Relaxed structures: Ge2STe

Films of Ge2STe with (11-20) faces were cut to different thicknesses. Each has the bulk's composition, and bare surfaces. The in-plane lattice was held at the bulk's, and all atoms relaxed.

Ge2STe (R3m), relaxed in PBEsol (VASP):
{"group": "R3m", "cell": {"a": 3.975, "c": 19.795}, "sites": [["Ge", "3a", 0, 0, 0.0095], ["Ge", "3a", 0, 0, 0.4917], ["S", "3a", 0, 0, 0.7376], ["Te", "3a", 0, 0, 0.2401]]}

Ge2STe (R3m), relaxed in LDA (SIESTA):
{"group": "R3m", "cell": {"a": 3.986, "c": 19.724}, "sites": [["Ge", "3a", 0, 0, 0.0089], ["Ge", "3a", 0, 0, 0.4909], ["S", "3a", 0, 0, 0.7388], ["Te", "3a", 0, 0, 0.2404]]}

The (11-20) surface of Ge2STe (R3m), 4.0 Å film, relaxed in PBEsol (VASP):
8
Lattice="6.9852 -0.0502 0 -2.2146 6.5182 0 0 0 15.0082" pbc="T T F"
Te 3.398 4.822 6.388
Ge 1.145 6.463 6.677
Ge -1.012 3.119 6.77
S 1.017 1.681 6.898
S -0.091 4.941 8.11
Ge -2.119 6.378 8.238
Ge 2.252 3.204 8.331
Te 4.505 1.563 8.62

The (11-20) surface of Ge2STe (R3m), 4.0 Å film, relaxed in LDA (SIESTA):
8
Lattice="6.9633 -0.0653 0 -2.2216 6.5386 0 0 0 15.0082" pbc="T T F"
Te 3.39 4.83 6.372
Ge 1.11 6.473 6.697
S 1.028 1.662 6.829
Ge -1.029 3.15 6.773
S -0.083 4.932 8.179
Ge -2.14 6.419 8.236
Ge 2.221 3.204 8.311
Te 4.501 1.56 8.636

The (11-20) surface of Ge2STe (R3m), 6.0 Å film, relaxed in LDA (SIESTA):
12
Lattice="6.9633 -0.0653 0 -2.2216 6.5386 0 0 0 17.0163" pbc="T T F"
Te 3.331 4.894 6.407
Ge 1.148 6.253 6.635
Ge -0.803 3.161 6.667
S 0.915 1.735 6.776
Te 4.491 1.592 8.508
Ge 2.153 3.249 8.508
S -0.039 4.886 8.508
Ge 4.673 6.469 8.508
S 0.915 1.735 10.241
Ge -0.803 3.161 10.35
Ge 1.148 6.253 10.382
Te 3.331 4.894 10.609

The (11-20) surface of Ge2STe (R3m), 8.0 Å film, relaxed in PBEsol (VASP):
16
Lattice="6.9852 -0.0502 0 -2.2146 6.5182 0 0 0 19.0245" pbc="T T F"
Te 3.399 4.839 6.339
S 0.993 1.675 6.727
Ge -0.889 3.207 6.72
Ge 1.086 6.325 6.703
Ge 2.218 3.191 8.241
Ge -2.168 6.434 8.181
S -0.077 4.904 8.328
Te 4.533 1.599 8.46
Te 3.426 4.858 10.565
S 1.03 1.645 10.696
Ge -1.061 3.175 10.843
Ge 1.11 6.45 10.784
Ge 2.194 3.066 12.322
S -0.115 4.934 12.297
Ge -1.996 6.466 12.304
Te 4.506 1.58 12.686

The (11-20) surface of Ge2STe (R3m), 8.0 Å film, relaxed in LDA (SIESTA):
16
Lattice="6.9633 -0.0653 0 -2.2216 6.5386 0 0 0 19.0245" pbc="T T F"
Te 3.383 4.85 6.338
S 0.996 1.67 6.708
Ge -0.896 3.235 6.734
Ge 1.059 6.324 6.718
Ge 2.191 3.191 8.247
Ge -2.173 6.461 8.206
S -0.078 4.904 8.408
Te 4.516 1.595 8.461
S 1.032 1.634 10.616
Te 3.405 4.864 10.563
Ge -1.062 3.192 10.818
Ge 1.08 6.461 10.778
Ge 2.17 3.055 12.307
S -0.114 4.939 12.317
Ge -2.007 6.505 12.291
Te 4.494 1.581 12.687

The (11-20) surface of Ge2STe (R3m), 10.0 Å film, relaxed in PBEsol (VASP) (doubtful):
20
Lattice="6.9852 -0.0502 0 -2.2146 6.5182 0 0 0 21.0327" pbc="T T F"
Te 3.371 4.846 6.431
Ge -0.821 3.203 6.696
Ge 1.124 6.249 6.687
S 0.946 1.728 6.792
Ge 2.161 3.208 8.412
S -0.048 4.885 8.416
Ge 4.76 6.444 8.37
Te 4.524 1.599 8.465
S 0.909 1.694 10.516
Ge -0.869 3.104 10.516
Te 3.416 4.884 10.516
Ge 1.218 6.327 10.516
Te 4.524 1.599 12.568
Ge 2.161 3.208 12.62
S -0.048 4.885 12.616
Ge 4.76 6.444 12.663
S 0.946 1.728 14.241
Ge -0.821 3.203 14.337
Ge 1.124 6.249 14.346
Te 3.371 4.846 14.602

The (11-20) surface of Ge2STe (R3m), 10.0 Å film, relaxed in LDA (SIESTA):
20
Lattice="6.9633 -0.0653 0 -2.2216 6.5386 0 0 0 21.0327" pbc="T T F"
Te 3.353 4.861 6.422
Ge -0.833 3.213 6.683
Ge 1.098 6.263 6.678
S 0.948 1.73 6.767
Ge 2.155 3.202 8.417
Ge 4.747 6.436 8.378
Te 4.5 1.594 8.457
S -0.067 4.891 8.459
S 0.934 1.703 10.516
Ge -0.873 3.133 10.516
Te 3.392 4.894 10.516
Ge 1.164 6.337 10.516
Te 4.5 1.594 12.575
Ge 2.155 3.202 12.616
S -0.067 4.891 12.574
Ge 4.747 6.436 12.655
S 0.948 1.73 14.265
Ge -0.833 3.213 14.35
Ge 1.098 6.263 14.355
Te 3.353 4.861 14.611
